Relaxed structures: WMoP2I2

In WMoP2I2, a fraction x of the W atoms was replaced by Re. Every composition used one cell of 12 atoms with 2 of these sites, and the atoms and the lattice relaxed.

WMoP2I2 (Pmc21), unstable to distortion according to a learned potential, relaxed in optB86b-vdW (VASP):
{"group": "Pmc2_1", "cell": {"a": 3.433, "b": 12.553, "c": 6.163}, "sites": [["I", "2a", 0, 0.4186, 0.1822], ["I", "2b", 0.5, 0.0819, 0.3169], ["Mo", "2a", 0, 0.2448, 0.449], ["P", "2a", 0, 0.1737, 0.8238], ["P", "2b", 0.5, 0.3268, 0.6777], ["W", "2b", 0.5, 0.255, 0.0504]]}

ReWMo2P4I4 (Pm), unstable to distortion according to a learned potential, relaxed in rev-vdW-DF2 (Quantum ESPRESSO):
{"group": "Pm", "cell": {"a": 6.147, "b": 3.444, "c": 12.541, "beta": 90.54}, "sites": [["I", "1a", 0.3177, 0, 0.8377], ["I", "1a", 0.8166, 0, 0.6768], ["I", "1b", 0.1826, 0.5, 0.1762], ["I", "1b", 0.6835, 0.5, 0.3398], ["Mo", "1a", 0.0498, 0, 0.0115], ["Mo", "1a", 0.5486, 0, 0.5027], ["P", "1a", 0.1714, 0, 0.435], ["P", "1a", 0.6764, 0, 0.0856], ["P", "1b", 0.3222, 0.5, 0.5833], ["P", "1b", 0.8214, 0.5, 0.9284], ["Re", "1b", 0.9583, 0.5, 0.5107], ["W", "1b", 0.4514, 0.5, 0.0028]]}

ReWMo2P4I4 (Pm), unstable to distortion according to a learned potential, relaxed in optB86b-vdW (VASP):
{"group": "Pm", "cell": {"a": 6.149, "b": 3.432, "c": 12.507, "beta": 90.52}, "sites": [["I", "1a", 0.3167, 0, 0.8382], ["I", "1a", 0.8158, 0, 0.6768], ["I", "1b", 0.1835, 0.5, 0.1757], ["I", "1b", 0.6846, 0.5, 0.34], ["Mo", "1a", 0.0498, 0, 0.0117], ["Mo", "1a", 0.5492, 0, 0.5028], ["P", "1a", 0.173, 0, 0.4344], ["P", "1a", 0.6769, 0, 0.0856], ["P", "1b", 0.3225, 0.5, 0.5834], ["P", "1b", 0.8203, 0.5, 0.9287], ["Re", "1b", 0.9578, 0.5, 0.5109], ["W", "1b", 0.4499, 0.5, 0.0024]]}

ReWMo2P4I4 (Pm), unstable to distortion according to a learned potential, relaxed in optB88-vdW (CP2K):
{"group": "Pm", "cell": {"a": 6.161, "b": 3.526, "c": 13.122, "beta": 90.56}, "sites": [["I", "1a", 0.3226, 0, 0.8421], ["I", "1a", 0.82, 0, 0.6712], ["I", "1b", 0.1798, 0.5, 0.1718], ["I", "1b", 0.6802, 0.5, 0.3441], ["Mo", "1a", 0.046, 0, 0.0101], ["Mo", "1a", 0.5437, 0, 0.5031], ["P", "1a", 0.1661, 0, 0.4398], ["P", "1a", 0.6705, 0, 0.0819], ["P", "1b", 0.3251, 0.5, 0.5793], ["P", "1b", 0.8262, 0.5, 0.9327], ["Re", "1b", 0.9625, 0.5, 0.5097], ["W", "1b", 0.4573, 0.5, 0.0047]]}

ReMoP2I2 (Pmc21), unstable to distortion according to a learned potential, relaxed in rev-vdW-DF2 (Quantum ESPRESSO):
{"group": "Pmc2_1", "cell": {"a": 3.435, "b": 12.505, "c": 6.161}, "sites": [["I", "2a", 0, 0.4196, 0.187], ["I", "2b", 0.5, 0.082, 0.3129], ["Mo", "2a", 0, 0.2459, 0.4526], ["P", "2a", 0, 0.1766, 0.8265], ["P", "2b", 0.5, 0.3261, 0.68], ["Re", "2b", 0.5, 0.2532, 0.0411]]}

ReMoP2I2 (Pmc21), unstable to distortion according to a learned potential, relaxed in optB86b-vdW (VASP):
{"group": "Pmc2_1", "cell": {"a": 3.425, "b": 12.479, "c": 6.162}, "sites": [["I", "2a", 0, 0.4194, 0.1877], ["I", "2b", 0.5, 0.0824, 0.3126], ["Mo", "2a", 0, 0.246, 0.4524], ["P", "2a", 0, 0.176, 0.8255], ["P", "2b", 0.5, 0.3262, 0.6799], ["Re", "2b", 0.5, 0.2533, 0.0419]]}

ReMoP2I2 (Pmc21), unstable to distortion according to a learned potential, relaxed in optB88-vdW (CP2K):
{"group": "Pmc2_1", "cell": {"a": 3.522, "b": 13.051, "c": 6.2}, "sites": [["I", "2a", 0, 0.414, 0.1837], ["I", "2b", 0.5, 0.0863, 0.3146], ["Mo", "2a", 0, 0.2461, 0.4573], ["P", "2a", 0, 0.182, 0.8313], ["P", "2b", 0.5, 0.3218, 0.6768], ["Re", "2b", 0.5, 0.2523, 0.0362]]}
